Trigonal W2CAl from first principles

This crystal was modelled from Mo2CSi (R-3m; itself made from TaC by substitution) by replacing Mo by W, then replacing Si by Al.

r2SCAN: meta-GGA DFT (our DFT code), gave the structure
PBEsol: plane-wave DFT (VASP), relaxed for itself
PET-OMAD-S: machine-learned potential, relaxed for itself

Computing times, on virtual CPUs of a shared Intel Xeon (Granite Rapids) server
Method | k-points | One run
r2SCAN (our DFT code) | 14×14×14 | 1.9 min on 1 CPU
r2SCAN (VASP) | 14×14×14 | not given
PBEsol (VASP) | 14×14×14 | not given
PET-OMAD-S | n/a | under 1 s on 1 CPU
One run is the wall time to compute the 4-atom cell from scratch, at fixed geometry with those k-points, plus any analysis of its bands, orbitals and charges, which differs between methods.

A machine-learned potential finds that this structure, once disturbed, distorts and gains at least 8 meV per atom. The density of states is a broadened average over interpolated bands, and can be 20% or more from the value at the Fermi level itself. The formation energy's elemental references include diamond-cubic C. The Fermi velocity is from interpolated bands, which at times puts it 10 to 20% too low.

The crystal is trigonal (R-3m). Its primitive cell in POSCAR format:
W2CAl
1.0
-2.909 0 0
1.4545 -2.5193 0
1.4545 0.8398 7.185
C Al W
1 1 2
Direct
0 0 0
0 0.5 0.5
0.5442 0.2721 0.8163
0.4558 0.7279 0.1837

Method | Formation energy (eV/atom) | Volume per atom (Å³) | Density of states at E_F (states/eV per atom) | Mean Fermi velocity (10⁵ m/s)
r2SCAN | 0.037 | 13.16 | 0.62 | 3.8
PBEsol | 0.017 | 13.09 | 0.71 | 3.6
PET-OMAD-S | 0.014 | 13.05 | n/a | n/a

It has no band gap in r2SCAN, and the states at the Fermi level are mainly W d.

At 0 K, PET-OMAD-S finds it unstable against strain. In r2SCAN it is unstable against its elements.